Relaxed structures from a DFT study of As on O's site in HfO2 (P42/nmc)

They can include metastable forms and reference structures, such as a clean host or a free molecule. Learned potentials proposed many of the starting structures, and made any amorphous part.

A periodic cell (AsHf20O39, charge -1), relaxed in r2SCAN:
60
Lattice="3.5764 7.1528 -5.2019 3.5764 7.1528 5.2019 7.1528 -3.5764 -5.2019" pbc="T T T"
O 9.55 2.505 -7.927
O 7.96 4.416 -7.632
Hf 9.696 4.429 -6.498
Hf 6.306 4.399 -6.449
Hf 9.829 7.967 -6.301
O 6.819 6.234 -5.831
O 6.307 2.588 -5.497
O 10.003 2.72 -5.407
O 9.903 6.124 -5.381
O 13.295 9.782 -5.366
O 4.562 4.507 -4.974
O 8.098 4.377 -4.945
O 8.311 8.052 -4.885
O 8.316 0.98 -4.785
O 11.442 8.023 -4.739
Hf 7.919 6.265 -3.993
Hf 7.978 9.861 -3.994
Hf 11.503 9.926 -4.005
Hf 4.487 2.675 -3.938
Hf 8.064 2.76 -3.76
Hf 11.499 6.242 -3.787
Hf 7.894 -0.585 -3.697
Hf 4.201 6.008 -3.652
O 6.2 5.875 -3.068
O 2.682 2.579 -3.005
O 6.238 2.9 -2.959
O 9.785 9.692 -2.883
O 6.229 10.057 -2.892
O 9.885 2.612 -2.805
O 9.658 6.245 -2.799
O 6.188 -0.95 -2.708
O 4.672 1.003 -2.443
O 7.818 8.016 -2.441
O 8.108 4.33 -2.28
O 4.345 4.444 -2.272
O 8.175 11.716 -2.324
O 7.992 0.983 -2.181
O 11.533 7.687 -2.09
O 4.373 7.757 -2.124
Hf 2.774 0.929 -1.62
Hf 6.233 4.493 -1.386
Hf 9.614 8.036 -1.444
Hf 6.381 11.694 -1.35
Hf 2.567 4.484 -1.201
Hf 9.849 4.548 -1.212
Hf 6.148 8.142 -1.225
O 3.193 2.727 -0.489
O 6.438 6.297 -0.468
O 6.366 2.724 -0.327
O 6.306 9.964 -0.335
O 9.82 6.41 -0.155
O 7.999 8.117 0.171
O 4.718 4.544 0.334
O 8.119 4.551 0.252
O 4.689 8.092 0.344
As 1.279 0.892 0.386
Hf 8.061 6.335 1.218
Hf 4.448 6.308 1.284
O 6.295 6.512 2.122
O 4.378 8.091 2.801

A periodic cell (AsHf20O39, charge +1), relaxed in r2SCAN:
60
Lattice="3.5764 7.1528 -5.2019 3.5764 7.1528 5.2019 7.1528 -3.5764 -5.2019" pbc="T T T"
O 9.503 2.55 -7.917
O 7.935 4.457 -7.679
Hf 6.26 4.424 -6.503
Hf 9.699 4.408 -6.533
Hf 9.919 7.927 -6.315
O 6.772 6.204 -5.762
O 5.991 2.6 -5.686
O 10.055 2.698 -5.401
O 9.877 6.109 -5.379
O 13.295 9.797 -5.358
O 4.487 4.521 -5.07
O 8.064 4.307 -5.044
O 8.227 8.072 -5.024
O 8.147 1.157 -4.9
O 11.527 7.999 -4.832
As 4.861 8.044 -4.714
Hf 11.474 9.938 -4.065
Hf 4.481 2.618 -4.042
Hf 7.909 6.194 -3.984
Hf 7.883 9.814 -3.946
Hf 7.859 -0.439 -3.801
Hf 11.57 6.291 -3.812
Hf 8.194 2.829 -3.712
Hf 4.111 5.929 -3.693
O 6.263 2.982 -3.15
O 6.123 5.873 -3.119
O 2.68 2.38 -2.997
O 9.758 9.612 -3.03
O 6.152 10.019 -2.88
O 10.031 2.872 -2.753
O 9.76 6.116 -2.814
O 6.262 -0.954 -2.7
O 4.794 1 -2.506
O 7.802 7.914 -2.484
O 4.244 4.336 -2.361
O 8.037 4.475 -2.353
O 8.125 11.649 -2.449
O 8.049 1.081 -2.276
O 4.397 7.72 -2.209
O 11.534 7.714 -2.182
Hf 6.124 4.434 -1.494
Hf 9.619 8.009 -1.482
Hf 3.041 0.945 -1.438
Hf 6.392 11.678 -1.343
Hf 2.512 4.521 -1.216
Hf 9.694 4.536 -1.203
Hf 6.127 8.079 -1.192
O 6.516 2.698 -0.489
O 2.958 2.772 -0.397
O 6.185 6.212 -0.428
O 6.303 9.932 -0.336
O 9.882 6.421 -0.137
O 7.913 7.986 0.139
O 4.694 4.38 0.235
O 8.132 4.594 0.221
O 4.662 8.072 0.468
Hf 4.581 6.162 1.161
Hf 8.086 6.315 1.302
O 6.29 6.544 2.208
O 4.561 8.136 3.773

A periodic cell (AsHf20O39, charge +3), relaxed in r2SCAN:
60
Lattice="3.5764 7.1528 -5.2019 3.5764 7.1528 5.2019 7.1528 -3.5764 -5.2019" pbc="T T T"
O 9.449 2.59 -7.832
O 7.982 4.595 -7.615
Hf 6.255 4.44 -6.482
Hf 9.784 4.449 -6.467
O 6.448 6.453 -5.689
O 6.094 2.633 -5.601
O 9.825 6.216 -5.37
O 6.475 -0.977 -5.312
O 9.888 2.727 -5.34
O 13.416 9.946 -5.295
O 4.45 4.473 -4.99
O 7.988 4.468 -5.035
O 8.282 8.134 -5.049
O 8.024 1.072 -4.896
O 11.619 8.074 -4.88
As 5.702 7.524 -4.246
Hf 4.547 2.571 -4.078
Hf 8.133 6.285 -3.985
Hf 11.469 9.98 -4.036
Hf 7.966 9.743 -3.866
Hf 8.046 -0.565 -3.813
Hf 8.102 2.829 -3.816
Hf 11.61 6.295 -3.815
Hf 3.98 5.88 -3.648
O 6.099 6.007 -3.22
O 2.765 2.585 -3.004
O 6.247 2.942 -3.022
O 9.79 9.788 -2.904
O 9.849 2.776 -2.753
O 9.778 6.23 -2.808
O 6.236 9.997 -2.78
O 6.374 -0.939 -2.712
O 4.724 0.96 -2.519
O 8.024 4.566 -2.415
O 7.95 7.944 -2.394
O 8.051 1.002 -2.343
O 4.43 7.803 -2.321
O 8.117 11.801 -2.334
O 4.281 4.446 -2.242
O 11.58 7.735 -2.197
Hf 2.843 1.003 -1.723
Hf 6.2 4.441 -1.425
Hf 9.756 4.497 -1.359
Hf 9.764 7.949 -1.347
Hf 6.344 11.683 -1.295
Hf 6.328 0.847 -1.192
Hf 6.181 8.073 -1.178
Hf 2.545 4.478 -1.122
O 5.94 6.2 -0.476
O 6.398 2.741 -0.377
O 2.435 2.55 -0.255
O 6.314 9.877 -0.293
O 8.011 7.894 0.137
O 7.997 4.606 0.156
O 4.302 4.338 0.328
O 4.504 8.106 0.323
Hf 4.483 6.208 1.221
Hf 8.212 6.241 1.363
O 6.324 6.532 2.104
O 4.46 8.143 3.042

A periodic cell (AsHf20O39, atomic moments summing to 0.7 μB), relaxed in r2SCAN:
60
Lattice="3.5764 7.1528 -5.2019 3.5764 7.1528 5.2019 7.1528 -3.5764 -5.2019" pbc="T T T"
O 9.504 2.529 -7.927
O 7.923 4.423 -7.667
Hf 6.266 4.404 -6.474
Hf 9.663 4.405 -6.516
Hf 9.866 7.895 -6.285
O 6.783 6.214 -5.82
O 6.104 2.582 -5.617
O 10.034 2.716 -5.395
O 13.317 9.785 -5.361
O 9.866 6.076 -5.342
O 8.044 4.324 -4.999
O 4.523 4.523 -5.024
O 8.231 8.045 -4.981
O 8.218 1.087 -4.849
O 11.519 7.949 -4.791
As 4.943 8.053 -4.712
Hf 4.494 2.616 -4.051
Hf 11.472 9.885 -4.051
Hf 7.891 6.234 -4.01
Hf 7.913 9.824 -3.985
Hf 7.832 -0.49 -3.764
Hf 8.127 2.793 -3.717
Hf 4.135 5.963 -3.678
Hf 11.497 6.211 -3.709
O 2.718 2.538 -3.06
O 6.237 2.993 -3.087
O 6.158 5.914 -3.077
O 9.757 9.62 -2.982
O 6.171 10.129 -2.97
O 9.958 2.747 -2.767
O 9.631 6.227 -2.793
O 6.208 -0.97 -2.673
O 4.742 1.01 -2.484
O 7.769 8.007 -2.484
O 8.152 11.686 -2.394
O 8.076 4.398 -2.303
O 4.295 4.45 -2.293
O 7.987 1.045 -2.232
O 4.358 7.724 -2.139
O 11.513 7.703 -2.124
Hf 2.9 0.961 -1.54
Hf 9.58 8.002 -1.471
Hf 6.162 4.439 -1.439
Hf 6.381 11.661 -1.361
Hf 2.527 4.521 -1.221
Hf 9.772 4.501 -1.223
Hf 6.124 8.043 -1.207
O 3.105 2.769 -0.501
O 6.437 2.673 -0.425
O 6.29 6.218 -0.408
O 6.434 9.896 -0.439
O 9.887 6.374 -0.133
O 7.98 7.981 0.137
O 8.13 4.537 0.235
O 4.719 4.454 0.298
O 4.708 8.088 0.434
Hf 4.53 6.219 1.226
Hf 8.068 6.273 1.267
O 6.3 6.538 2.164
O 4.453 8.246 3.107

A periodic cell (AsHf20O39, charge +2, atomic moments summing to 0.7 μB), relaxed in r2SCAN:
60
Lattice="3.5764 7.1528 -5.2019 3.5764 7.1528 5.2019 7.1528 -3.5764 -5.2019" pbc="T T T"
O 9.524 2.532 -7.88
O 7.95 4.464 -7.69
Hf 6.254 4.433 -6.509
Hf 9.705 4.417 -6.521
Hf 9.939 7.956 -6.319
O 5.973 2.611 -5.697
O 6.751 6.221 -5.747
O 10.027 2.703 -5.369
O 9.892 6.147 -5.38
O 13.385 9.886 -5.302
O 8.064 4.332 -5.06
O 4.503 4.546 -5.054
O 8.211 8.097 -5.051
O 8.11 1.181 -4.928
O 11.616 8.033 -4.867
As 4.892 8.098 -4.727
Hf 4.499 2.616 -4.063
Hf 7.937 6.203 -3.989
Hf 11.508 9.956 -4.043
Hf 7.877 9.799 -3.891
Hf 7.869 -0.395 -3.793
Hf 11.608 6.309 -3.834
Hf 8.216 2.846 -3.736
Hf 4.166 5.937 -3.624
O 6.278 2.977 -3.15
O 6.147 5.89 -3.098
O 2.696 2.355 -2.988
O 9.778 9.609 -3.031
O 6.116 9.92 -2.851
O 9.789 6.119 -2.827
O 6.284 -0.964 -2.706
O 10.033 2.888 -2.731
O 4.821 0.988 -2.526
O 7.831 7.911 -2.487
O 8.099 11.625 -2.454
O 4.246 4.309 -2.367
O 8.036 4.495 -2.387
O 8.077 1.102 -2.285
O 4.39 7.683 -2.209
O 11.566 7.697 -2.19
Hf 3.075 0.905 -1.502
Hf 6.142 4.419 -1.496
Hf 9.657 8.012 -1.477
Hf 9.675 4.566 -1.253
Hf 6.39 11.72 -1.28
Hf 2.533 4.504 -1.181
Hf 6.139 8.076 -1.188
O 6.523 2.709 -0.463
O 6.126 6.181 -0.422
O 2.776 2.668 -0.297
O 6.324 9.934 -0.323
O 9.893 6.401 -0.134
O 7.907 7.963 0.13
O 4.55 4.338 0.195
O 8.116 4.596 0.186
O 4.655 8.072 0.464
Hf 4.573 6.149 1.144
Hf 8.11 6.3 1.294
O 6.293 6.522 2.205
O 4.569 8.097 3.825

A periodic cell (AsHf20O39, charge +5), relaxed in r2SCAN:
60
Lattice="3.5764 7.1528 -5.2019 3.5764 7.1528 5.2019 7.1528 -3.5764 -5.2019" pbc="T T T"
O 9.671 2.577 -7.841
O 8.048 4.583 -7.548
Hf 6.249 4.496 -6.459
Hf 9.828 4.55 -6.442
O 6.033 6.461 -5.764
O 6.233 2.674 -5.384
O 9.808 2.759 -5.347
O 9.771 6.423 -5.319
O 13.658 10.07 -5.25
O 7.941 4.577 -4.966
O 11.789 8.171 -4.971
O 8.053 0.986 -4.927
O 4.501 4.48 -4.916
O 7.656 8.083 -4.859
As 5.939 7.949 -4.421
Hf 4.565 2.587 -4.019
Hf 8.03 2.808 -3.933
Hf 11.614 6.361 -3.94
Hf 7.952 -0.702 -3.841
Hf 8.236 6.249 -3.801
Hf 11.593 9.865 -3.805
Hf 8.213 9.89 -3.716
Hf 4.235 6.056 -3.637
O 6.26 6.584 -3.16
O 2.72 2.613 -3.099
O 6.247 9.407 -3.14
O 6.266 -0.861 -2.734
O 6.352 2.672 -2.74
O 9.695 2.71 -2.709
O 9.902 6.199 -2.738
O 9.925 9.904 -2.674
O 4.616 0.931 -2.463
O 7.912 4.663 -2.369
O 4.335 7.932 -2.359
O 8.019 11.585 -2.362
O 8.19 0.694 -2.331
O 4.444 4.475 -2.324
O 11.588 7.939 -2.349
O 8.169 8.034 -2.344
Hf 2.704 0.901 -1.903
Hf 6.393 0.897 -1.399
Hf 9.725 4.476 -1.422
Hf 6.232 8.034 -1.295
Hf 6.175 4.299 -1.172
Hf 2.602 4.47 -1.2
Hf 9.864 7.99 -1.238
Hf 6.362 11.81 -1.14
O 2.212 2.479 -0.535
O 5.945 6.176 -0.488
O 6.391 9.876 -0.475
O 6.115 2.524 -0.072
O 9.977 6.109 -0.108
O 7.915 4.408 0.204
O 8.024 7.908 0.189
O 4.461 8.16 0.197
O 4.25 4.335 0.273
Hf 4.377 6.305 1.192
Hf 8.144 6.159 1.306
O 6.26 6.335 2.066
O 4.362 7.951 2.734

A periodic cell (AsHf20O39, charge +4, atomic moments summing to 0.8 μB), relaxed in r2SCAN:
60
Lattice="3.5764 7.1528 -5.2019 3.5764 7.1528 5.2019 7.1528 -3.5764 -5.2019" pbc="T T T"
O 9.649 2.59 -7.861
O 8.028 4.542 -7.583
Hf 6.237 4.487 -6.519
Hf 9.819 4.514 -6.448
O 6.027 6.308 -5.725
O 6.205 2.722 -5.418
O 9.878 6.337 -5.385
O 9.81 2.747 -5.323
O 13.603 10.051 -5.263
O 7.987 4.58 -4.998
O 8.021 8.08 -4.989
O 7.993 1.073 -4.938
O 4.355 4.415 -4.886
O 11.748 8.174 -4.948
As 5.803 7.932 -4.416
Hf 4.584 2.572 -3.974
Hf 11.685 6.346 -3.953
Hf 7.928 -0.602 -3.891
Hf 8.019 2.863 -3.914
Hf 8.255 6.296 -3.898
Hf 11.596 9.912 -3.859
Hf 8.204 9.838 -3.813
Hf 4.203 6.033 -3.665
O 6.259 6.595 -3.207
O 6.198 9.355 -3.19
O 2.756 2.545 -3.054
O 6.274 -0.935 -2.784
O 6.306 2.681 -2.769
O 9.901 6.184 -2.806
O 9.705 2.727 -2.714
O 9.903 9.843 -2.746
O 4.61 0.861 -2.465
O 7.912 4.652 -2.411
O 8.133 8.03 -2.355
O 8.134 0.74 -2.33
O 4.446 4.517 -2.29
O 11.606 7.909 -2.342
O 7.971 11.517 -2.341
O 4.374 7.802 -2.23
Hf 2.734 0.905 -1.709
Hf 9.719 4.518 -1.405
Hf 6.321 0.895 -1.323
Hf 6.238 8.019 -1.278
Hf 9.868 8.039 -1.283
Hf 6.204 4.362 -1.205
Hf 2.602 4.521 -1.186
Hf 6.309 11.801 -1.14
O 2.226 2.639 -0.494
O 6.184 9.862 -0.478
O 6.101 6.193 -0.43
O 9.976 6.184 -0.164
O 6.22 2.636 -0.126
O 7.99 4.46 0.176
O 8.034 7.963 0.187
O 4.308 4.377 0.295
O 4.464 8.085 0.321
Hf 8.1 6.203 1.296
Hf 4.368 6.302 1.29
O 6.251 6.31 2.148
O 4.402 7.93 2.919

A periodic cell (AsHf20O39, charge +7), relaxed in r2SCAN:
60
Lattice="3.5764 7.1528 -5.2019 3.5764 7.1528 5.2019 7.1528 -3.5764 -5.2019" pbc="T T T"
O 9.835 2.665 -7.815
O 9.896 6.183 -7.785
O 8.035 4.515 -7.548
Hf 6.185 4.42 -6.512
Hf 9.627 4.603 -6.287
O 5.726 6.669 -5.518
O 6.266 2.624 -5.322
O 9.788 2.778 -5.307
O 13.533 9.918 -5.29
O 9.754 6.414 -5.198
O 8.153 0.976 -5.061
O 4.536 4.385 -5.032
O 7.933 4.617 -4.963
O 11.702 8.142 -5.037
O 7.717 8.064 -4.783
As 6.009 8.033 -4.306
Hf 11.707 6.296 -4.025
Hf 7.863 -0.636 -3.872
Hf 4.62 2.615 -3.886
Hf 8.051 2.742 -3.917
O 4.276 8.028 -3.874
Hf 4.296 5.961 -3.824
Hf 11.679 9.839 -3.809
Hf 8.28 6.284 -3.669
Hf 8.233 9.902 -3.712
O 6.2 9.377 -3.068
O 6.202 6.718 -3.043
O 2.751 2.685 -2.906
O 6.362 2.66 -2.68
O 9.724 2.782 -2.693
O 9.938 9.927 -2.653
O 9.977 6.202 -2.647
O 11.663 8.029 -2.455
O 8.141 0.816 -2.43
O 4.611 0.85 -2.375
O 4.543 4.475 -2.396
O 7.956 11.526 -2.403
O 7.916 4.701 -2.327
O 8.223 8.043 -2.268
Hf 2.665 0.849 -1.883
Hf 9.694 4.487 -1.358
Hf 6.398 0.897 -1.315
Hf 2.675 4.565 -1.302
Hf 9.999 8.016 -1.278
Hf 6.278 11.774 -1.207
Hf 6.191 4.3 -1.135
Hf 6.437 8.026 -1.121
O 2.061 2.175 -0.341
O 6.017 6.158 -0.332
O 6.249 9.888 -0.343
O 9.858 6.263 -0.059
O 4.446 8.133 -0.129
O 6.146 2.565 -0.025
O 4.215 4.298 0.197
O 8.015 4.414 0.21
O 7.869 7.952 0.34
Hf 4.393 6.31 1.137
Hf 8.142 6.127 1.4
O 6.236 6.171 2.286
O 4.433 7.992 2.463

A periodic cell (AsHf20O39, charge +6, atomic moments summing to 0.9 μB), relaxed in r2SCAN:
60
Lattice="3.5764 7.1528 -5.2019 3.5764 7.1528 5.2019 7.1528 -3.5764 -5.2019" pbc="T T T"
O 9.886 2.843 -7.828
O 9.93 6.087 -7.823
O 7.943 4.58 -7.48
Hf 6.15 4.431 -6.43
Hf 9.608 4.536 -6.305
O 5.785 6.307 -5.632
O 6.22 2.679 -5.306
O 9.769 2.718 -5.306
O 13.475 9.896 -5.301
O 9.777 6.356 -5.237
O 8.038 1.039 -5.01
O 4.324 4.288 -4.962
O 11.662 8.144 -4.98
O 7.99 4.578 -4.897
O 7.912 8.053 -4.779
As 6.071 8.045 -4.396
O 4.272 8.041 -4.257
Hf 11.706 6.279 -4.034
Hf 7.866 -0.627 -3.914
Hf 8.058 2.752 -3.861
Hf 4.281 5.957 -3.869
Hf 4.648 2.584 -3.822
Hf 11.709 9.854 -3.787
Hf 8.309 6.275 -3.678
Hf 8.271 9.895 -3.713
O 2.75 2.52 -3.056
O 6.162 6.739 -3.107
O 6.178 9.355 -3.14
O 9.739 2.733 -2.701
O 10.002 6.286 -2.674
O 9.965 9.852 -2.661
O 6.365 2.686 -2.649
O 8.095 0.801 -2.411
O 4.498 4.466 -2.366
O 11.765 8.07 -2.414
O 4.632 0.815 -2.343
O 7.967 4.713 -2.283
O 7.965 11.471 -2.348
O 8.195 8.046 -2.246
Hf 2.661 0.845 -1.802
Hf 9.756 4.512 -1.289
Hf 10.024 8.065 -1.308
Hf 6.383 0.886 -1.244
Hf 2.698 4.513 -1.198
Hf 6.244 11.749 -1.216
Hf 6.212 4.327 -1.132
Hf 6.444 8.016 -1.134
O 2.218 2.563 -0.482
O 6.016 9.855 -0.508
O 6.015 6.178 -0.418
O 9.839 6.303 -0.093
O 6.178 2.604 -0.035
O 4.401 8.064 0.025
O 4.306 4.357 0.275
O 8.014 4.445 0.274
O 7.868 7.988 0.332
Hf 4.381 6.325 1.197
Hf 8.14 6.166 1.411
O 6.221 6.302 2.16
O 4.366 7.983 2.699

A periodic cell (AsHf20O39, charge -1), relaxed in r2SCAN:
60
Lattice="3.5764 7.1528 -5.2019 3.5764 7.1528 5.2019 7.1528 -3.5764 -5.2019" pbc="T T T"
O 9.741 2.47 -8.038
O 8.245 4.546 -7.621
Hf 6.448 4.511 -6.642
Hf 9.904 4.325 -6.395
O 9.667 6.217 -5.697
O 9.912 2.516 -5.471
O 6.091 2.831 -5.477
O 6.377 6.151 -5.44
O 7.936 0.966 -5.015
O 8.103 4.365 -5.015
O 8.022 8.015 -4.99
O 11.446 7.965 -4.892
O 4.145 4.503 -4.709
Hf 8.029 6.213 -4.033
Hf 8.146 9.756 -3.966
Hf 11.633 9.838 -4.041
Hf 11.648 6.217 -3.895
Hf 8.31 -0.557 -3.77
Hf 4.454 2.661 -3.821
Hf 8.028 2.729 -3.838
Hf 4.542 6.05 -3.532
O 6.368 -0.548 -3.084
O 9.775 5.965 -3.118
O 9.852 2.799 -2.969
O 6.24 2.506 -2.934
O 2.659 2.736 -2.803
O 9.885 9.919 -2.844
O 6.378 6.21 -2.741
O 6.451 9.94 -2.727
O 7.882 4.299 -2.379
O 8.096 8.076 -2.449
O 4.437 0.964 -2.344
O 8.168 0.966 -2.302
O 11.441 7.842 -2.314
O 4.489 4.407 -2.115
O 4.531 7.908 -2.134
O 8.101 11.915 -2.088
Hf 9.769 4.476 -1.589
Hf 6.28 0.869 -1.393
Hf 2.507 4.412 -1.373
Hf 2.685 0.827 -1.276
Hf 6.362 8.075 -1.297
Hf 9.738 8.167 -1.242
Hf 6.34 11.641 -1.162
Hf 6.273 4.542 -1.099
O 9.302 6.312 -0.622
O 9.323 2.683 -0.479
O 6.222 2.628 -0.295
O 2.8 2.798 -0.154
O 6.192 6.389 -0.197
O 6.123 9.799 -0.213
O 7.989 8.15 0.246
As 0.586 0.906 0.334
O 7.784 4.509 0.34
O 4.278 8.042 0.333
O 4.749 4.471 0.52
Hf 8.166 6.297 1.235
Hf 4.559 6.29 1.372
O 6.386 6.281 2.374
O 4.563 8.028 2.782

A periodic cell (AsHf20O39, charge -1), relaxed in r2SCAN:
60
Lattice="3.5764 7.1528 -5.2019 3.5764 7.1528 5.2019 7.1528 -3.5764 -5.2019" pbc="T T T"
O 9.652 2.509 -7.997
O 8.248 4.588 -7.669
Hf 6.458 4.5 -6.691
Hf 9.882 4.331 -6.401
O 9.678 6.236 -5.727
O 6.559 6.166 -5.62
O 10.024 2.52 -5.452
O 5.998 2.869 -5.527
O 8.052 8.084 -5.06
O 7.911 1.068 -5.042
O 8.133 4.331 -5.038
O 11.488 7.986 -4.913
O 4.143 4.569 -4.716
Hf 8.029 6.267 -4.099
Hf 11.601 9.885 -4.108
Hf 8.115 9.791 -3.983
Hf 4.475 2.703 -3.883
Hf 11.658 6.246 -3.902
Hf 8.329 -0.493 -3.831
Hf 8.077 2.768 -3.782
Hf 4.448 6.081 -3.459
O 9.772 5.935 -3.177
O 6.422 -0.576 -3.118
O 6.245 2.632 -2.941
O 9.906 2.766 -2.94
O 6.357 6.073 -2.886
O 9.899 9.867 -2.859
O 2.688 2.718 -2.802
O 6.427 9.955 -2.718
O 8.05 8.034 -2.491
O 4.524 0.964 -2.438
O 8.174 1.015 -2.319
O 7.974 4.288 -2.341
O 11.415 7.752 -2.309
O 4.501 7.838 -2.165
O 4.441 4.424 -2.098
O 8.134 11.909 -2.125
Hf 9.844 4.516 -1.57
Hf 2.751 0.781 -1.456
Hf 6.303 0.884 -1.408
Hf 2.47 4.431 -1.385
Hf 6.312 8.135 -1.299
Hf 9.709 8.203 -1.283
Hf 6.29 4.53 -1.184
Hf 6.372 11.699 -1.189
O 9.399 6.328 -0.615
O 9.399 2.733 -0.449
O 6.29 2.633 -0.322
O 6.207 6.396 -0.325
O 6.177 9.851 -0.212
O 2.834 2.965 -0.082
O 7.994 8.157 0.198
As 0.83 0.908 0.272
O 7.808 4.55 0.288
O 4.363 8.092 0.252
O 4.898 4.474 0.533
Hf 8.21 6.318 1.193
Hf 4.56 6.302 1.277
O 6.395 6.345 2.263
O 4.571 8.033 2.701

A periodic cell (AsHf48O95, charge -1), relaxed in r2SCAN:
144
Lattice="0 -7.1528 10.4038 7.1528 -10.7293 0 7.1528 10.7293 0" pbc="T T T"
As 1.062 0.696 0.191
O 8.168 -6.4 0.306
O 4.398 -6.199 0.279
O 8.139 -2.75 0.329
O 8.12 0.885 0.333
O 11.348 0.958 0.344
O 8.133 4.599 0.255
O 8.089 8.213 0.335
O 4.772 -2.752 0.381
O 11.516 -2.752 0.364
O 4.917 0.946 0.388
O 4.761 4.487 0.354
Hf 4.521 -0.859 1.193
Hf 11.557 -0.852 1.199
Hf 11.549 2.746 1.25
Hf 8.033 2.784 1.202
Hf 8.019 -4.527 1.268
Hf 8.036 -0.915 1.307
Hf 4.43 2.692 1.308
Hf 8.002 6.352 1.261
Hf 4.418 -4.464 1.372
Hf 11.57 -4.505 1.371
Hf 7.926 -7.938 1.513
Hf 0.868 -1.117 1.816
O 9.79 -8.118 2.344
O 6.266 -4.756 2.259
O 9.763 -4.716 2.326
O 2.615 -4.522 2.307
O 2.82 -1.185 2.341
O 9.829 -1.11 2.321
O 6.233 -1.045 2.345
O 6.286 2.576 2.275
O 9.791 2.559 2.293
O 6.264 6.184 2.312
O 6.135 -8.14 2.402
O 13.241 -1.199 2.354
O 8.02 4.369 2.791
O 4.384 -6.333 2.877
O 7.999 -2.87 2.886
O 8.032 0.648 2.924
O 11.594 0.716 2.909
O 4.421 0.827 2.891
O 4.459 4.352 2.912
O 7.994 -6.426 3.024
O 4.518 -3.012 3.005
O 11.531 -3.036 3.022
O 0.868 -2.826 3.032
O 7.993 -10.081 3.096
Hf 2.588 -6.302 3.864
Hf 6.151 -6.254 3.911
Hf 9.828 -6.248 3.936
Hf 6.264 -2.659 3.929
Hf 9.759 -2.682 3.901
Hf 6.238 0.866 3.863
Hf 9.799 0.858 3.887
Hf 6.276 4.425 3.855
Hf 6.145 -9.829 3.993
Hf 2.752 -2.736 3.976
Hf 13.284 -2.735 3.983
Hf 2.695 0.905 3.991
O 6.226 -11.625 4.944
O 2.627 -4.541 4.909
O 6.217 -4.487 4.907
O 13.421 -4.541 4.929
O 2.668 -0.909 4.934
O 6.173 -0.901 4.933
O 9.86 -0.927 4.933
O 6.243 2.637 4.869
O 9.741 2.639 4.851
O 6.26 -8.054 4.986
O 9.827 -8.049 4.962
O 9.829 -4.466 4.951
O 8.017 4.441 5.341
O 4.481 -9.81 5.498
O 4.481 -6.292 5.462
O 11.589 -6.274 5.481
O 0.889 -2.673 5.538
O 4.401 -2.688 5.527
O 8.019 -2.668 5.461
O 11.694 -2.689 5.545
O 4.41 0.898 5.504
O 8.025 0.858 5.489
O 8.084 -9.818 5.589
O 8.07 -6.248 5.551
Hf 0.904 -4.505 6.423
Hf 8.068 2.676 6.414
Hf 8.09 -11.618 6.523
Hf 4.619 -8.046 6.533
Hf 11.587 -8.048 6.505
Hf 4.581 -4.497 6.481
Hf 8.096 -4.466 6.529
Hf 11.59 -4.507 6.5
Hf 4.485 -0.894 6.549
Hf 8.075 -0.916 6.51
Hf 11.672 -0.89 6.545
Hf 8.099 -8.034 6.558
O 2.749 -7.949 7.397
O 2.752 -4.484 7.442
O 6.252 2.777 7.438
O 9.838 -11.653 7.548
O 6.315 -11.625 7.523
O 13.389 -4.449 7.496
O 6.317 -4.258 7.468
O 9.847 -4.337 7.53
O 6.301 -0.791 7.505
O 9.843 -0.744 7.508
O 6.339 -8.088 7.586
O 9.853 -8.023 7.564
O 0.915 -6.191 7.822
O 4.687 -6.194 8.011
O 8.077 -13.515 8.111
O 4.544 -9.854 8.084
O 8.078 -6.18 8.096
O 11.556 -6.177 8.06
O 4.516 -2.565 8.114
O 8.102 -2.518 8.072
O 11.631 -2.545 8.102
O 4.469 0.878 8.094
O 8.068 1.112 8.107
O 8.104 -9.867 8.156
Hf 2.781 -6.217 8.791
Hf 13.436 -6.229 8.913
Hf 2.726 -9.748 9.041
Hf 6.266 -13.458 9.064
Hf 2.718 -2.732 9.073
Hf 6.3 -2.596 9.104
Hf 9.851 -2.569 9.129
Hf 6.263 0.987 9.082
Hf 6.311 -9.898 9.15
Hf 9.863 -9.904 9.182
Hf 6.357 -6.27 9.207
Hf 9.841 -6.243 9.173
O 3.351 -8.019 9.849
O 12.929 -7.992 9.94
O 3.185 -4.481 9.958
O 6.562 -4.402 10.007
O 6.06 -15.191 10.102
O 6.469 -11.723 10.079
O 9.886 -11.731 10.149
O 6.443 -8.092 10.14
O 9.81 -8.077 10.122
O 9.777 -4.376 10.089
O 6.393 -0.765 10.094
O 9.892 -0.738 10.121
